Relaxed structures from a DFT study of interstitial Mo in SnO2 (P42/mnm)

They can include metastable forms and reference structures, such as a clean host or a free molecule. Learned potentials proposed many of the starting structures, and made any amorphous part.

A periodic cell (MoO48Sn24, charge +4), relaxed in r2SCAN:
73
Lattice="9.5187 0 0 0 9.5187 0 0 0 9.6027" pbc="T T T"
O 6.262 1.516 0
O 8.147 3.199 -0.001
O 3.362 3.268 0.005
O 6.116 6.357 0
Mo 2.85 0.042 0.106
O 1.251 8.75 1.384
O 3.558 0.842 1.595
O 8.583 0.885 1.628
Sn 7.152 2.419 1.633
O 5.766 3.91 1.592
O 0.928 3.98 1.612
O 3.776 5.54 1.616
O 8.538 5.608 1.589
Sn 2.363 2.644 1.67
Sn 2.3 6.893 1.654
Sn 7.174 7.051 1.661
O 5.795 8.571 1.786
O 3.318 7.988 3.132
Sn 0.05 0.04 3.218
O 6.101 1.475 3.156
O 1.416 1.556 3.151
O 8.093 3.216 3.231
O 3.411 3.263 3.246
Sn 9.443 4.741 3.244
Sn 4.822 4.763 3.232
O 6.211 6.258 3.248
O 8.231 7.997 3.169
O 1.324 6.258 3.261
Sn 4.741 9.461 3.272
O 3.735 0.833 4.8
O 8.534 0.846 4.804
Sn 7.087 2.304 4.804
Sn 2.369 2.379 4.792
O 5.74 3.839 4.801
O 0.96 3.864 4.789
O 8.51 5.628 4.805
O 3.814 5.659 4.799
Sn 2.407 7.146 4.796
Sn 7.204 7.195 4.81
O 5.739 8.629 4.832
O 1.045 8.695 4.793
O 1.33 6.256 6.333
Sn 0.059 0.026 6.391
O 1.421 1.539 6.415
O 6.091 1.489 6.449
O 3.413 3.245 6.351
O 8.096 3.221 6.367
Sn 9.469 4.726 6.354
Sn 4.81 4.759 6.372
O 6.216 6.238 6.359
O 8.24 7.986 6.438
Sn 4.697 9.499 6.384
O 3.303 7.996 6.459
O 5.807 8.565 7.804
Sn 2.384 2.572 7.927
Sn 2.298 6.924 7.937
Sn 7.177 7.04 7.94
O 8.567 0.894 7.96
Sn 7.152 2.424 7.965
O 0.95 3.944 7.982
O 5.762 3.908 8.01
O 3.77 5.548 7.982
O 8.543 5.596 7.998
O 3.58 0.819 8.076
O 1.2 8.75 8.21
Sn 9.348 0.036 9.587
O 1.484 1.53 9.58
Sn 9.453 4.728 9.589
Sn 4.801 4.765 9.597
O 1.322 6.22 9.593
O 3.38 7.739 9.588
O 7.884 8.148 9.602
Sn 5.454 9.248 9.588

A periodic cell (MoO48Sn24, charge +4, atomic moments summing to 1.9 μB), relaxed in r2SCAN:
73
Lattice="9.5187 0 0 0 9.5187 0 0 0 9.6027" pbc="T T T"
O 6.298 1.455 0.001
O 8.138 3.201 0
O 3.381 3.267 0
Sn 9.487 4.733 0
Sn 4.818 4.763 0
O 1.407 6.229 0
O 6.168 6.299 0
O 3.501 7.823 0.003
O 8.001 8.047 0
Sn 5.179 9.349 0.002
Mo 2.402 9.511 0
O 3.662 0.759 1.396
O 1.137 8.739 1.394
Sn 7.135 2.436 1.641
O 5.747 3.887 1.595
O 0.974 3.957 1.62
O 3.813 5.54 1.621
O 8.564 5.612 1.595
Sn 7.176 7.061 1.644
O 8.532 0.91 1.697
Sn 2.408 2.576 1.652
Sn 2.381 6.923 1.651
O 5.781 8.586 1.705
O 1.481 1.481 3.141
O 3.311 8.013 3.145
Sn 0.05 0.022 3.225
O 6.103 1.484 3.166
O 3.422 3.237 3.242
O 8.091 3.245 3.232
Sn 9.483 4.741 3.235
Sn 4.825 4.755 3.233
O 1.37 6.258 3.242
O 6.219 6.252 3.233
O 8.207 8.012 3.168
Sn 4.737 9.478 3.226
O 3.761 0.827 4.803
O 8.571 0.88 4.802
Sn 7.104 2.318 4.801
Sn 2.383 2.354 4.799
O 0.965 3.835 4.801
O 5.749 3.846 4.802
O 3.827 5.66 4.801
O 8.557 5.652 4.801
Sn 2.409 7.139 4.803
Sn 7.201 7.181 4.804
O 5.736 8.619 4.803
O 1.032 8.67 4.8
Sn 0.052 0.021 6.378
O 6.102 1.486 6.436
O 3.42 3.237 6.36
O 8.089 3.245 6.37
Sn 9.481 4.742 6.367
Sn 4.823 4.756 6.37
O 1.369 6.258 6.361
O 6.217 6.25 6.371
O 8.208 8.014 6.435
Sn 4.737 9.478 6.38
O 1.479 1.484 6.456
O 3.309 8.014 6.461
O 8.529 0.911 7.902
O 5.778 8.586 7.901
Sn 7.133 2.436 7.962
Sn 2.407 2.574 7.951
O 5.745 3.886 8.008
O 0.973 3.956 7.982
O 3.813 5.541 7.983
O 8.562 5.611 8.008
Sn 2.379 6.924 7.952
Sn 7.176 7.061 7.958
O 3.654 0.759 8.203
O 1.129 8.74 8.209
Sn 9.144 0.141 9.6
O 1.294 1.673 9.601

A periodic cell (MoO48Sn24, charge +2, atomic moments summing to 1.9 μB), relaxed in r2SCAN:
73
Lattice="9.5187 0 0 0 9.5187 0 0 0 9.6027" pbc="T T T"
O 3.165 8.278 0.144
Mo 2.365 0.287 1.589
O 4.274 0.991 1.59
O 8.584 0.955 1.588
Sn 7.128 2.406 1.588
Sn 2.52 2.842 1.589
O 5.587 3.756 1.588
O 0.879 3.927 1.587
O 3.849 5.625 1.587
O 8.679 5.745 1.588
Sn 2.329 6.933 1.589
Sn 7.167 7.066 1.588
O 5.688 8.427 1.587
O 0.76 8.521 1.588
O 3.164 8.278 3.033
O 1.443 1.255 3.232
O 6.366 1.397 3.225
O 8.011 3.363 3.183
Sn 4.816 4.775 3.229
Sn 9.477 4.764 3.225
O 6.294 6.131 3.193
O 1.491 6.165 3.234
O 7.949 8.071 3.211
Sn 4.978 9.457 3.226
Sn 9.32 0.004 3.256
O 3.278 3.431 3.328
O 3.905 0.93 4.73
Sn 2.373 2.307 4.801
Sn 7.139 2.427 4.821
O 0.883 3.734 4.764
O 5.636 3.814 4.82
O 8.657 5.707 4.821
O 3.893 5.822 4.764
Sn 7.142 7.075 4.824
Sn 2.36 7.189 4.797
O 0.819 8.514 4.773
O 5.637 8.48 4.842
O 8.592 0.979 4.859
Sn 4.746 0.03 6.391
O 1.516 1.343 6.39
O 6.219 1.446 6.39
O 3.246 3.316 6.391
O 8.048 3.364 6.39
Sn 0.069 4.723 6.389
Sn 4.686 4.782 6.389
O 6.239 6.125 6.388
O 1.536 6.157 6.389
O 8.016 8.069 6.389
O 3.223 8.165 6.39
Sn 9.51 9.477 6.389
O 8.592 0.978 7.921
O 5.638 8.481 7.937
Sn 2.371 2.306 7.98
Sn 7.139 2.426 7.959
O 0.885 3.736 8.015
O 5.638 3.815 7.957
O 8.657 5.707 7.957
O 3.893 5.821 8.015
Sn 7.141 7.074 7.954
Sn 2.36 7.189 7.982
O 0.818 8.512 8.004
O 3.904 0.93 8.051
Sn 9.32 0.003 9.523
O 1.44 1.255 9.548
O 3.277 3.431 9.453
Sn 4.817 4.774 9.548
O 1.491 6.166 9.546
O 6.365 1.398 9.555
O 8.011 3.362 9.595
Sn 9.477 4.764 9.553
O 6.295 6.129 9.585
O 7.95 8.069 9.566
Sn 4.976 9.457 9.553

A periodic cell (MoO48Sn24, charge +6), relaxed in r2SCAN:
73
Lattice="9.5187 0 0 0 9.5187 0 0 0 9.6027" pbc="T T T"
Sn 9.342 0.062 0
O 1.43 1.516 0.001
O 6.143 1.686 0
O 3.346 3.254 0
O 8.153 3.25 0.001
Sn 4.779 4.79 0
Sn 9.472 4.788 0.001
O 1.37 6.297 0
O 6.15 6.328 0
O 3.411 7.954 0
O 7.834 8.192 0
Sn 6.048 9.291 0.001
O 3.652 0.789 1.413
O 1.214 8.8 1.365
O 8.48 0.884 1.607
Sn 7.154 2.528 1.649
O 0.938 3.999 1.608
O 5.749 3.979 1.604
O 3.756 5.59 1.606
O 8.569 5.639 1.602
Sn 2.367 2.663 1.685
Sn 2.292 6.954 1.686
Sn 7.123 6.974 1.7
O 5.682 8.501 1.721
O 1.444 1.528 3.121
O 6.097 1.493 3.119
O 3.287 8.047 3.137
O 8.185 8.025 3.137
Sn 0.005 0.065 3.213
O 3.425 3.241 3.248
Sn 4.779 4.792 3.246
Sn 4.744 9.482 3.242
O 8.102 3.251 3.252
Sn 9.469 4.757 3.261
O 1.308 6.301 3.271
O 6.174 6.268 3.291
O 3.75 0.837 4.802
O 8.516 0.89 4.801
Sn 7.056 2.333 4.801
Sn 2.369 2.353 4.801
O 0.976 3.856 4.802
O 5.707 3.85 4.801
O 3.761 5.679 4.801
O 8.519 5.661 4.802
Sn 2.378 7.196 4.802
Sn 7.217 7.224 4.802
O 1 8.734 4.802
O 5.757 8.657 4.8
Sn 9.469 4.757 6.343
O 1.307 6.3 6.333
O 6.173 6.269 6.312
Sn 0.005 0.066 6.39
O 3.426 3.24 6.354
O 8.103 3.25 6.351
Sn 4.78 4.791 6.356
Sn 4.746 9.481 6.36
O 1.445 1.528 6.481
O 6.099 1.493 6.483
O 3.287 8.047 6.466
O 8.185 8.026 6.467
Sn 2.368 2.664 7.917
Sn 2.293 6.953 7.916
Sn 7.123 6.975 7.904
O 5.683 8.502 7.883
O 8.484 0.886 7.996
Sn 7.155 2.528 7.955
O 0.938 3.999 7.995
O 5.75 3.979 7.999
O 3.756 5.587 7.996
O 8.568 5.638 8.001
O 3.651 0.794 8.182
O 1.219 8.801 8.244
Mo 2.793 0.102 9.597

A periodic cell (MoO48Sn24, charge +3, atomic moments summing to 0.9 μB), relaxed in r2SCAN:
73
Lattice="9.5187 0 0 0 9.5187 0 0 0 9.6027" pbc="T T T"
Sn 9.356 0.044 0.002
O 6.292 1.488 0
O 8.142 3.198 0.001
O 3.348 3.3 -0.001
Sn 9.455 4.715 0.001
Sn 4.797 4.766 0
O 1.306 6.195 -0.001
O 6.119 6.354 0
O 3.339 7.664 0.002
O 7.941 8.112 0
Sn 5.38 9.254 0
O 1.212 8.747 1.398
O 3.588 0.881 1.597
O 8.574 0.884 1.642
Sn 7.152 2.409 1.635
O 0.937 3.949 1.625
O 5.763 3.895 1.59
O 3.785 5.537 1.63
O 8.531 5.594 1.598
Sn 2.313 6.911 1.645
Sn 2.374 2.586 1.668
Sn 7.18 7.056 1.658
O 5.837 8.59 1.792
O 3.315 7.991 3.139
Sn 0.063 0.023 3.214
O 6.105 1.487 3.165
O 1.399 1.554 3.185
O 8.094 3.224 3.233
Sn 9.46 4.74 3.242
Sn 4.817 4.754 3.23
O 6.218 6.243 3.242
O 8.242 7.985 3.174
Sn 4.705 9.499 3.225
O 3.388 3.275 3.255
O 1.342 6.255 3.258
O 3.736 0.848 4.802
O 8.536 0.834 4.803
Sn 7.097 2.3 4.802
Sn 2.358 2.384 4.802
O 5.742 3.834 4.801
O 0.949 3.872 4.802
O 8.511 5.638 4.801
O 3.83 5.665 4.802
Sn 2.419 7.144 4.802
Sn 7.189 7.204 4.801
O 5.721 8.639 4.801
O 1.05 8.682 4.801
O 3.389 3.275 6.348
O 1.343 6.253 6.344
Sn 0.066 0.021 6.391
O 6.105 1.488 6.439
O 1.4 1.552 6.417
O 8.091 3.226 6.37
Sn 9.457 4.742 6.36
Sn 4.819 4.753 6.373
O 6.219 6.243 6.361
O 8.243 7.983 6.428
Sn 4.707 9.499 6.377
O 3.315 7.992 6.465
O 5.841 8.593 7.809
Sn 2.372 2.591 7.933
Sn 7.18 7.058 7.946
O 3.58 0.883 8.005
O 8.577 0.885 7.963
Sn 7.154 2.408 7.969
O 0.931 3.948 7.977
O 5.764 3.894 8.013
O 3.786 5.538 7.972
O 8.531 5.595 8.006
Sn 2.313 6.91 7.958
O 1.211 8.745 8.2
Mo 2.832 0.04 9.6
O 1.454 1.569 9.602

A periodic cell (MoO48Sn24, charge +3, atomic moments summing to 2.8 μB), relaxed in r2SCAN:
73
Lattice="9.5187 0 0 0 9.5187 0 0 0 9.6027" pbc="T T T"
O 6.333 1.461 0.001
O 3.374 3.282 -0.001
Sn 4.809 4.76 0.001
O 1.413 6.213 0
O 6.18 6.262 0.001
O 3.503 7.8 0.011
O 7.974 8.042 0
Sn 5.133 9.413 0.006
Mo 2.398 9.508 -0.001
O 3.741 0.81 1.445
O 1.06 8.685 1.447
Sn 7.155 2.433 1.638
Sn 2.411 2.543 1.638
O 0.975 3.944 1.625
O 5.745 3.873 1.597
O 3.813 5.549 1.627
O 8.571 5.628 1.597
Sn 2.378 6.95 1.643
Sn 7.16 7.066 1.64
O 8.547 0.911 1.678
O 5.77 8.588 1.685
O 1.478 1.48 3.146
O 6.131 1.479 3.171
O 3.406 3.243 3.238
O 8.097 3.255 3.233
Sn 4.819 4.744 3.231
Sn 9.488 4.75 3.232
O 1.385 6.249 3.243
O 6.213 6.243 3.233
O 3.312 8.012 3.156
O 8.179 8.017 3.174
Sn 0.061 9.517 3.209
Sn 4.728 9.495 3.211
O 3.767 0.844 4.801
O 8.59 0.877 4.799
Sn 7.118 2.312 4.801
Sn 2.375 2.356 4.797
O 0.961 3.842 4.801
O 5.75 3.837 4.802
O 3.832 5.655 4.802
O 8.556 5.662 4.801
Sn 2.417 7.136 4.806
Sn 7.186 7.187 4.802
O 5.716 8.624 4.804
O 1.025 8.651 4.801
Sn 0.059 0.004 6.39
O 1.478 1.483 6.446
O 6.131 1.48 6.431
O 3.405 3.246 6.36
O 8.096 3.254 6.369
Sn 4.817 4.747 6.373
Sn 9.487 4.753 6.371
O 6.212 6.243 6.372
O 1.385 6.25 6.364
O 8.178 8.019 6.43
Sn 4.726 9.499 6.396
O 3.312 8.015 6.456
O 8.538 0.908 7.919
O 5.76 8.586 7.925
Sn 7.153 2.434 7.963
Sn 2.41 2.546 7.959
O 0.974 3.947 7.975
O 5.739 3.871 8.006
O 3.812 5.552 7.979
O 8.565 5.627 8.006
Sn 2.377 6.952 7.964
Sn 7.157 7.069 7.964
O 3.732 0.814 8.155
O 1.052 8.69 8.157
Sn 9.182 0.084 9.599
O 1.287 1.693 9.592
O 8.132 3.234 9.601
Sn 9.497 4.735 9.602

A periodic cell (MoO48Sn24, charge +5, atomic moments summing to 0.9 μB), relaxed in r2SCAN:
73
Lattice="9.5187 0 0 0 9.5187 0 0 0 9.6027" pbc="T T T"
O 6.216 1.513 0.005
O 8.132 3.209 -0.001
O 3.361 3.254 0.009
O 6.138 6.335 -0.001
Mo 2.699 0.086 0.145
O 1.21 8.751 1.353
O 3.656 0.788 1.492
O 8.552 0.889 1.637
Sn 7.146 2.441 1.641
O 5.76 3.915 1.595
O 0.921 3.967 1.611
O 3.793 5.547 1.614
O 8.578 5.631 1.57
Sn 2.376 2.668 1.674
Sn 2.348 6.921 1.652
Sn 7.162 7.002 1.682
O 5.707 8.495 1.78
O 1.465 1.516 3.117
O 3.294 8.023 3.139
Sn 0.031 0.051 3.222
O 6.115 1.459 3.151
O 3.424 3.246 3.248
O 8.09 3.238 3.235
Sn 4.817 4.761 3.24
Sn 9.456 4.753 3.243
O 1.341 6.261 3.237
O 8.201 8.014 3.153
O 6.218 6.237 3.27
Sn 4.75 9.46 3.284
O 3.743 0.841 4.799
O 8.546 0.87 4.809
Sn 7.087 2.312 4.809
Sn 2.367 2.362 4.793
O 0.965 3.846 4.784
O 5.724 3.824 4.802
O 3.803 5.662 4.798
O 8.545 5.653 4.806
Sn 2.385 7.146 4.792
Sn 7.211 7.199 4.811
O 5.735 8.623 4.843
O 1.012 8.686 4.787
O 6.226 6.207 6.333
Sn 0.051 0.025 6.392
O 1.461 1.498 6.437
O 3.415 3.231 6.356
O 8.091 3.243 6.367
Sn 9.488 4.728 6.354
Sn 4.798 4.757 6.367
O 1.346 6.258 6.35
O 3.269 8.033 6.443
Sn 4.685 9.507 6.39
O 6.091 1.479 6.463
O 8.217 7.997 6.453
O 5.72 8.472 7.792
O 8.529 0.895 7.944
Sn 2.4 2.561 7.934
Sn 2.338 6.959 7.935
Sn 7.165 6.985 7.914
Sn 7.144 2.446 7.961
O 0.959 3.929 7.981
O 5.752 3.912 8.009
O 3.788 5.566 7.987
O 8.585 5.617 8.01
O 3.637 0.764 8.189
O 1.162 8.756 8.241
Sn 9.283 0.062 9.581
O 1.396 1.556 9.566
Sn 9.488 4.728 9.584
Sn 4.801 4.761 9.597
O 1.398 6.232 9.593
O 3.482 7.883 9.576
O 7.757 8.221 9.599
Sn 5.682 9.164 9.578

A periodic cell (MoO48Sn24, charge +6), relaxed in r2SCAN:
73
Lattice="9.5187 0 0 0 9.5187 0 0 0 9.6027" pbc="T T T"
O 3.266 3.314 0.03
Sn 4.801 4.671 0.008
Sn 0.016 4.798 0.023
O 6.322 6.058 0.003
O 3.283 8.11 0.001
Sn 0.017 9.436 0.045
O 1.492 1.357 0.114
O 8.093 3.349 0.106
O 1.503 6.187 0.132
O 8.107 7.951 0.142
O 8.611 0.957 1.581
Sn 2.541 2.314 1.604
Sn 7.061 2.291 1.56
O 4.017 5.667 1.633
Sn 2.643 7.106 1.591
Sn 6.939 7.079 1.592
O 5.612 8.545 1.623
O 3.918 0.891 1.672
O 0.947 3.788 1.659
O 5.704 3.753 1.659
O 8.805 5.622 1.936
O 0.842 8.436 1.866
O 3.294 3.312 3.249
Mo 0.177 4.164 3.25
O 1.689 5.961 3.249
Sn 0.051 7.056 3.249
Sn 4.825 9.492 3.249
Sn 9.467 0.355 3.252
O 6.343 1.389 3.253
O 1.324 1.796 3.251
O 8.22 3.206 3.254
Sn 4.808 4.674 3.252
O 6.286 6.12 3.252
O 3.33 8.049 3.251
O 7.924 8.138 3.251
O 8.805 5.625 4.567
O 0.839 8.441 4.633
O 3.917 0.892 4.827
O 0.948 3.793 4.845
O 5.699 3.752 4.845
O 8.609 0.959 4.924
Sn 2.541 2.317 4.894
Sn 7.058 2.292 4.948
O 4.013 5.667 4.868
Sn 2.639 7.106 4.909
Sn 6.943 7.08 4.91
O 5.614 8.546 4.877
O 1.494 1.357 6.387
O 8.093 3.349 6.397
O 1.498 6.19 6.367
O 8.108 7.955 6.361
O 6.263 1.382 6.525
O 3.264 3.314 6.473
Sn 4.8 4.673 6.493
Sn 0.013 4.798 6.482
O 6.322 6.059 6.496
O 3.282 8.111 6.497
Sn 0.017 9.439 6.462
Sn 4.774 9.513 6.5
Sn 2.386 7.076 8.049
Sn 7.184 7.132 8.05
O 3.841 0.935 8.052
O 8.652 0.882 8.055
Sn 2.33 2.319 8.053
Sn 7.25 2.378 8.05
O 5.712 3.732 8.052
O 0.902 3.8 8.053
O 3.875 5.666 8.053
O 8.684 5.747 8.054
O 0.89 8.484 8.053
O 5.703 8.522 8.051
O 6.266 1.384 9.582
Sn 4.776 9.514 9.601

A periodic cell (MoO48Sn24, charge +5, atomic moments summing to 0.9 μB), relaxed in r2SCAN:
73
Lattice="9.5187 0 0 0 9.5187 0 0 0 9.6027" pbc="T T T"
O 7.993 3.471 0.189
O 6.405 6.261 0.221
O 8.418 0.544 1.569
O 3.938 1.019 1.567
Sn 7.082 2.039 1.569
Sn 2.449 2.412 1.569
O 5.571 3.783 1.569
O 0.979 3.855 1.569
Sn 7.208 4.897 1.569
O 3.883 5.774 1.568
O 8.886 5.918 1.569
Sn 2.43 7.239 1.569
Mo 7.343 7.799 1.568
O 0.933 8.617 1.568
O 5.777 8.792 1.569
O 7.992 3.473 2.949
O 6.404 6.264 2.913
O 1.505 1.51 3.147
Sn 0.145 0.055 3.217
Sn 4.71 0.08 3.232
O 3.251 3.369 3.198
Sn 0.27 4.799 3.224
Sn 4.589 4.845 3.224
O 1.632 6.253 3.191
O 8.092 8.117 3.22
O 3.318 8.159 3.164
O 6.223 1.472 3.252
O 8.633 1.041 4.711
O 5.732 3.96 4.69
O 8.647 5.707 4.694
O 5.71 8.563 4.727
O 3.886 0.991 4.818
Sn 2.406 2.387 4.813
Sn 7.165 2.485 4.777
O 0.923 3.804 4.818
O 3.934 5.843 4.816
Sn 7.156 7.11 4.79
Sn 2.427 7.247 4.81
O 0.904 8.614 4.801
Sn 4.867 0.024 6.37
Sn 9.469 0.077 6.37
O 1.467 1.46 6.37
O 6.269 1.525 6.369
O 3.337 3.37 6.37
O 8.048 3.427 6.371
Sn 0.021 4.84 6.372
Sn 4.801 4.778 6.372
O 6.303 6.164 6.368
O 1.503 6.252 6.369
O 8.054 8.101 6.368
O 3.339 8.176 6.37
O 3.886 0.991 7.922
Sn 2.406 2.388 7.928
O 0.923 3.805 7.923
O 3.933 5.841 7.925
Sn 7.156 7.11 7.945
Sn 2.425 7.244 7.93
O 0.904 8.613 7.939
O 8.633 1.039 8.029
Sn 7.165 2.484 7.961
O 8.649 5.71 8.048
O 5.71 8.562 8.01
O 5.732 3.958 8.051
Sn 0.145 0.054 9.524
Sn 4.712 0.077 9.505
O 6.224 1.471 9.487
O 3.251 3.37 9.541
Sn 0.27 4.799 9.519
Sn 4.591 4.845 9.516
O 1.63 6.254 9.549
O 8.085 8.121 9.519
O 1.504 1.511 9.593
O 3.319 8.156 9.575

A periodic cell (MoO48Sn24, charge +4, atomic moments summing to 1.8 μB), relaxed in r2SCAN:
73
Lattice="9.5187 0 0 0 9.5187 0 0 0 9.6027" pbc="T T T"
O 6.218 1.316 0.015
O 3.118 3.272 0.015
O 1.529 6.114 0.013
O 3.188 8.048 0.003
Sn 4.632 9.447 0.03
Sn 0.177 4.655 0.068
Sn 4.488 4.718 0.053
O 8.006 8.076 0.069
Sn 0.039 9.439 0.051
O 5.591 3.765 1.523
O 8.593 5.604 1.536
O 3.863 0.892 1.627
O 8.579 0.949 1.562
Sn 2.341 2.254 1.637
Sn 7.089 2.358 1.621
O 3.839 5.714 1.649
Sn 7.117 7.026 1.609
Sn 2.329 7.116 1.636
O 5.612 8.422 1.551
O 0.83 8.495 1.64
O 0.845 3.668 1.662
O 1.435 1.314 3.199
O 6.214 1.357 3.193
O 3.249 3.253 3.2
O 7.944 3.328 3.203
Sn 4.728 4.663 3.2
Sn 9.462 4.713 3.201
O 6.247 6.049 3.195
O 1.427 6.121 3.202
O 7.98 8.005 3.2
O 3.248 8.053 3.198
Sn 4.782 9.402 3.199
Sn 9.411 9.48 3.199
O 0.837 3.666 4.746
O 3.86 0.888 4.769
O 8.585 0.95 4.832
Sn 2.34 2.254 4.763
Sn 7.08 2.345 4.778
O 3.844 5.715 4.753
Sn 7.111 7.02 4.786
Sn 2.335 7.118 4.765
O 5.607 8.413 4.842
O 0.832 8.493 4.755
O 5.595 3.767 4.869
O 8.584 5.596 4.864
Sn 0.167 4.66 6.336
Sn 4.499 4.714 6.346
O 8.007 8.069 6.323
Sn 0.037 9.434 6.344
O 1.451 1.342 6.4
O 6.222 1.293 6.358
O 3.123 3.271 6.381
O 1.524 6.118 6.385
O 3.192 8.05 6.398
Sn 4.639 9.45 6.367
O 7.899 3.33 6.556
O 6.307 5.99 6.603
O 8.559 0.774 7.997
O 3.843 0.918 8.001
Mo 7.037 1.895 8.001
Sn 2.331 2.266 7.999
O 5.415 3.602 8
O 0.851 3.712 7.998
Sn 7.103 4.63 8.02
O 3.801 5.671 8
O 8.726 5.748 8.002
Sn 2.33 7.12 8
Sn 7.165 7.464 7.998
O 0.796 8.466 8
O 5.554 8.575 8.003
O 6.301 5.998 9.407
O 7.929 3.342 9.472
O 1.451 1.346 9.6

A periodic cell (MoO48Sn24, charge +4), relaxed in r2SCAN:
73
Lattice="9.5187 0 0 0 9.5187 0 0 0 9.6027" pbc="T T T"
O 1.441 1.348 0.002
O 3.115 3.273 0.01
O 1.527 6.118 0.004
O 3.174 8.062 0.007
O 7.994 8.102 0.05
Sn 4.64 9.453 0.024
Sn 0.177 4.657 0.074
Sn 4.504 4.707 0.051
Sn 0.053 9.425 0.075
O 5.57 3.761 1.535
O 8.6 5.621 1.535
O 3.864 0.892 1.628
O 8.572 0.927 1.564
Sn 2.343 2.255 1.637
Sn 7.065 2.338 1.623
O 3.843 5.717 1.638
Sn 7.116 7.03 1.608
Sn 2.334 7.105 1.635
O 5.608 8.418 1.552
O 0.848 3.669 1.662
O 0.832 8.476 1.652
O 1.434 1.31 3.2
O 6.208 1.335 3.2
O 3.244 3.256 3.199
O 7.939 3.316 3.2
Sn 4.721 4.671 3.199
Sn 9.45 4.707 3.198
O 1.433 6.106 3.2
O 6.246 6.054 3.198
O 3.247 8.043 3.2
O 7.976 8.009 3.198
Sn 4.773 9.391 3.202
Sn 9.41 9.477 3.199
O 0.848 3.67 4.736
O 0.831 8.476 4.745
O 3.864 0.89 4.774
O 8.574 0.927 4.834
Sn 2.345 2.256 4.761
Sn 7.065 2.338 4.776
O 3.846 5.717 4.762
Sn 7.115 7.029 4.788
Sn 2.335 7.105 4.765
O 5.57 3.761 4.862
O 8.598 5.621 4.859
O 5.61 8.417 4.851
Sn 0.173 4.659 6.321
Sn 4.507 4.707 6.35
O 7.996 8.1 6.347
Sn 0.053 9.425 6.322
O 1.441 1.348 6.395
O 6.213 1.306 6.436
O 3.119 3.272 6.388
O 1.523 6.12 6.394
O 3.176 8.061 6.394
Sn 4.641 9.453 6.38
O 7.906 3.337 6.454
O 6.325 5.978 6.6
O 3.817 0.906 8.003
O 8.611 0.925 7.998
Mo 7.131 1.951 8
Sn 2.325 2.266 8
O 5.445 3.587 8.001
O 0.83 3.701 7.998
Sn 7.137 4.603 8.005
O 3.81 5.666 8.001
O 8.737 5.744 8
Sn 2.336 7.127 8.001
Sn 7.136 7.449 8
O 0.776 8.487 8.001
O 5.505 8.52 8.004
O 6.325 5.98 9.403
O 7.911 3.333 9.548
O 6.212 1.308 9.559

A periodic cell (MoO48Sn24, charge +6), relaxed in r2SCAN:
73
Lattice="9.5187 0 0 0 9.5187 0 0 0 9.6027" pbc="T T T"
O 3.111 3.268 0.015
O 1.532 6.113 0.027
Sn 4.58 9.407 0.035
Sn 0.189 4.659 0.057
Sn 4.486 4.705 0.057
O 8.011 8.102 0.069
Sn 0.079 9.396 0.089
O 8.565 0.955 1.538
O 5.621 3.758 1.508
O 8.559 5.564 1.509
O 5.627 8.461 1.534
O 3.889 0.917 1.611
Sn 2.336 2.259 1.64
Sn 7.11 2.381 1.628
O 0.806 3.642 1.648
Sn 7.112 7.031 1.606
O 3.861 5.707 1.652
Sn 2.349 7.099 1.655
O 0.841 8.475 1.675
O 1.434 1.309 3.2
O 6.234 1.376 3.196
O 3.256 3.256 3.2
O 7.955 3.346 3.195
Sn 4.748 4.657 3.202
Sn 9.466 4.721 3.2
O 1.438 6.1 3.202
O 6.249 6.059 3.197
O 7.975 8.012 3.199
O 3.276 8.054 3.201
Sn 4.796 9.424 3.202
Sn 9.398 9.49 3.198
Sn 2.352 7.098 4.748
O 0.842 8.473 4.719
O 3.89 0.918 4.791
Sn 2.337 2.261 4.76
Sn 7.112 2.379 4.76
O 0.805 3.641 4.753
O 3.864 5.708 4.751
Sn 7.109 7.029 4.789
O 8.564 0.955 4.858
O 5.628 3.76 4.892
O 8.555 5.562 4.888
O 5.624 8.458 4.869
Sn 0.186 4.663 6.341
Sn 4.492 4.704 6.344
O 8.012 8.101 6.326
Sn 0.082 9.394 6.303
O 1.443 1.334 6.407
O 3.115 3.268 6.385
O 1.53 6.115 6.374
O 3.154 8.03 6.412
Sn 4.578 9.408 6.37
O 6.232 1.352 6.46
O 6.295 6.026 6.604
O 7.859 3.26 6.676
O 8.474 0.825 7.996
O 3.851 0.921 8.004
Mo 7.024 1.831 7.995
Sn 2.329 2.265 8.001
O 5.458 3.57 8.003
O 0.839 3.7 7.999
Sn 7.077 4.69 8.005
O 3.81 5.658 8.001
O 8.736 5.749 8
Sn 2.3 7.085 8.003
Sn 7.177 7.482 8
O 0.765 8.478 7.999
O 5.634 8.697 8.002
O 7.864 3.262 9.328
O 6.291 6.028 9.4
O 6.238 1.351 9.534
O 1.44 1.335 9.594
O 3.155 8.03 9.594
